Trigonal Al5N3PSb from first principles

This crystal was modelled from Ga5N3PAs (R3m; itself made from GaN by substitution) by replacing Ga by Al, then replacing As by Sb.

r2SCAN: meta-GGA DFT (VASP), gave the structure
PBEsol: plane-wave DFT (VASP), relaxed for itself
PET-OMAD-S: machine-learned potential, relaxed for itself

Computing times, on virtual CPUs of a shared Intel Xeon server
Method | k-points | One run
r2SCAN (VASP) | 11×11×11 | 9.9 min on 2 CPUs
PBEsol (VASP) | 11×11×11 | 4.4 min on 1 CPU
OFR2 (VASP) | 11×11×11 | 6.4 min on 2 CPUs
HSE06 (VASP) | 10×10×10 | 2 h on 16 CPUs
PET-OMAD-S | n/a | under 1 s on 1 CPU
One run is the wall time to compute the 10-atom cell from scratch, at fixed geometry with those k-points, plus any analysis of its bands, orbitals and charges, which differs between methods. HSE06 (VASP) takes its exact exchange from every second k-point along each axis.

The cell's proportions changed by 22% as it relaxed. A machine-learned potential finds that this structure, once disturbed, distorts and gains at least 28 meV per atom. The formation energy's elemental references include orthorhombic P. The density of states is a broadened average over interpolated bands, and can be 20% or more from the value at the Fermi level itself.

Property | Method and value
Formation energy (eV/atom) | r2SCAN gives −0.835, PBEsol gives −0.759, PET-OMAD-S gives −0.749
Volume per atom (Å³) | r2SCAN gives 15.19, PBEsol gives 14.65, PET-OMAD-S gives 14.71
Density of states at E_F (states/eV per atom) | r2SCAN gives 0.15, PBEsol gives 0.18

It has no band gap in r2SCAN. It has none in HSE06 either.

At 0 K, PET-OMAD-S finds it unstable, with imaginary vibration at the zone centre (down to 32i cm⁻¹).

The crystal is trigonal (R3m). Its primitive cell in JSON:
{"lattice_angstrom": [[1.5856, 2.7464, 0.0], [-1.5856, 2.7464, 0.0], [0.0, -1.8309, 17.4366]], "species": ["N", "N", "N", "P", "Al", "Al", "Al", "Al", "Al", "Sb"], "fractional": [[0.355, 0.355, 0.065], [0.7359, 0.7359, 0.2078], [0.9738, 0.9738, 0.9213], [0.1303, 0.1303, 0.3908], [0.0097, 0.0097, 0.0291], [0.3909, 0.3909, 0.1728], [0.7719, 0.7719, 0.3156], [0.1779, 0.1779, 0.5336], [0.6283, 0.6283, 0.8849], [0.5764, 0.5764, 0.7292]]}